Relaxed structures: Na2TlNbO4

In Na2TlNbO4, every Tl atom was replaced by Ag, In or Cs. Each began in the structure of Na2TlNbO4, and the atoms and the lattice relaxed within its symmetry.

Na2AgNbO4 (I-42m), relaxed in PBEsol (our DFT code):
{"group": "I-42m", "cell": {"a": 4.969, "c": 10.182}, "sites": [["Ag", "2a", 0, 0, 0], ["Na", "4d", 0, 0.5, 0.25], ["Nb", "2b", 0, 0, 0.5], ["O", "8i", 0.2118, 0.2118, 0.391]]}

Na2AgNbO4 (I-42m), relaxed in GAM (VASP):
{"group": "I-42m", "cell": {"a": 5.2, "c": 9.969}, "sites": [["Ag", "2a", 0, 0, 0], ["Na", "4d", 0, 0.5, 0.25], ["Nb", "2b", 0, 0, 0.5], ["O", "8i", 0.204, 0.204, 0.3905]]}

Na2AgNbO4 (I-42m), relaxed in r2SCAN+D3(BJ) (our DFT code):
{"group": "I-42m", "cell": {"a": 5.007, "c": 9.952}, "sites": [["Ag", "2a", 0, 0, 0], ["Na", "4d", 0, 0.5, 0.25], ["Nb", "2b", 0, 0, 0.5], ["O", "8i", 0.2105, 0.2105, 0.3891]]}

Na2AgNbO4 (I-42m), relaxed in HSE06 (VASP):
{"group": "I-42m", "cell": {"a": 5.073, "c": 10.034}, "sites": [["Ag", "2a", 0, 0, 0], ["Na", "4d", 0, 0.5, 0.25], ["Nb", "2b", 0, 0, 0.5], ["O", "8i", 0.2073, 0.2073, 0.3911]]}

Na2InNbO4 (I-42m), unstable to distortion according to a learned potential, relaxed in PBEsol (our DFT code):
{"group": "I-42m", "cell": {"a": 5.851, "c": 7.561}, "sites": [["In", "2a", 0, 0, 0], ["Na", "4d", 0, 0.5, 0.25], ["Nb", "2b", 0, 0, 0.5], ["O", "8i", 0.1853, 0.1853, 0.3616]]}

Na2InNbO4 (I-42m), unstable to distortion according to a learned potential, relaxed in GAM (VASP) (doubtful: it relaxed to a cell whose proportions differ from the given one's by over 8%):
{"group": "I-42m", "cell": {"a": 5.723, "c": 8.856}, "sites": [["In", "2a", 0, 0, 0], ["Na", "4d", 0, 0.5, 0.25], ["Nb", "2b", 0, 0, 0.5], ["O", "8i", 0.1881, 0.1881, 0.3799]]}

Na2InNbO4 (I-42m), unstable to distortion according to a learned potential, relaxed in r2SCAN+D3(BJ) (our DFT code):
{"group": "I-42m", "cell": {"a": 5.838, "c": 7.512}, "sites": [["In", "2a", 0, 0, 0], ["Na", "4d", 0, 0.5, 0.25], ["Nb", "2b", 0, 0, 0.5], ["O", "8i", 0.1852, 0.1852, 0.3601]]}

Na2InNbO4 (I-42m), unstable to distortion according to a learned potential, relaxed in HSE06 (VASP) (doubtful: it relaxed to a cell whose proportions differ from the given one's by over 8%):
{"group": "I-42m", "cell": {"a": 5.748, "c": 8.272}, "sites": [["In", "2a", 0, 0, 0], ["Na", "4d", 0, 0.5, 0.25], ["Nb", "2b", 0, 0, 0.5], ["O", "8i", 0.1874, 0.1874, 0.3737]]}

Na2CsNbO4 (I-42m), relaxed in r2SCAN (our DFT code):
{"group": "I-42m", "cell": {"a": 6.008, "c": 7.941}, "sites": [["Cs", "2a", 0, 0, 0], ["Na", "4d", 0, 0.5, 0.25], ["Nb", "2b", 0, 0, 0.5], ["O", "8i", 0.1768, 0.1768, 0.3624]]}

Na2CsNbO4 (I-42m), relaxed in GAM (VASP):
{"group": "I-42m", "cell": {"a": 6.077, "c": 8.181}, "sites": [["Cs", "2a", 0, 0, 0], ["Na", "4d", 0, 0.5, 0.25], ["Nb", "2b", 0, 0, 0.5], ["O", "8i", 0.1749, 0.1749, 0.3669]]}

Na2CsNbO4 (I-42m), relaxed in r2SCAN+D3(BJ) (our DFT code):
{"group": "I-42m", "cell": {"a": 5.979, "c": 7.859}, "sites": [["Cs", "2a", 0, 0, 0], ["Na", "4d", 0, 0.5, 0.25], ["Nb", "2b", 0, 0, 0.5], ["O", "8i", 0.1774, 0.1774, 0.3611]]}

Na2CsNbO4 (I-42m), held on the lattice of Na2TlNbO4, relaxed in r2SCAN (our DFT code):
{"group": "I-42m", "cell": {"a": 5.885, "c": 7.626}, "sites": [["Cs", "2a", 0, 0, 0], ["Na", "4d", 0, 0.5, 0.25], ["Nb", "2b", 0, 0, 0.5], ["O", "8i", 0.1797, 0.1797, 0.3574]]}

Na2CsNbO4 (I-42m), held on the lattice of Na2TlNbO4, relaxed in PBEsol (our DFT code):
{"group": "I-42m", "cell": {"a": 5.881, "c": 7.557}, "sites": [["Cs", "2a", 0, 0, 0], ["Na", "4d", 0, 0.5, 0.25], ["Nb", "2b", 0, 0, 0.5], ["O", "8i", 0.1804, 0.1804, 0.3571]]}

Na2CsNbO4 (I-42m), held on the lattice of Na2TlNbO4, relaxed in GAM (VASP):
{"group": "I-42m", "cell": {"a": 5.902, "c": 8.193}, "sites": [["Cs", "2a", 0, 0, 0], ["Na", "4d", 0, 0.5, 0.25], ["Nb", "2b", 0, 0, 0.5], ["O", "8i", 0.1782, 0.1782, 0.366]]}

Na2CsNbO4 (I-42m), held on the lattice of Na2TlNbO4, relaxed in r2SCAN+D3(BJ) (our DFT code):
{"group": "I-42m", "cell": {"a": 5.868, "c": 7.505}, "sites": [["Cs", "2a", 0, 0, 0], ["Na", "4d", 0, 0.5, 0.25], ["Nb", "2b", 0, 0, 0.5], ["O", "8i", 0.1804, 0.1804, 0.3558]]}

Na2CsNbO4 (I-42m), held on the lattice of Na2TlNbO4, relaxed in HSE06 (VASP):
{"group": "I-42m", "cell": {"a": 5.87, "c": 7.881}, "sites": [["Cs", "2a", 0, 0, 0], ["Na", "4d", 0, 0.5, 0.25], ["Nb", "2b", 0, 0, 0.5], ["O", "8i", 0.1789, 0.1789, 0.3623]]}
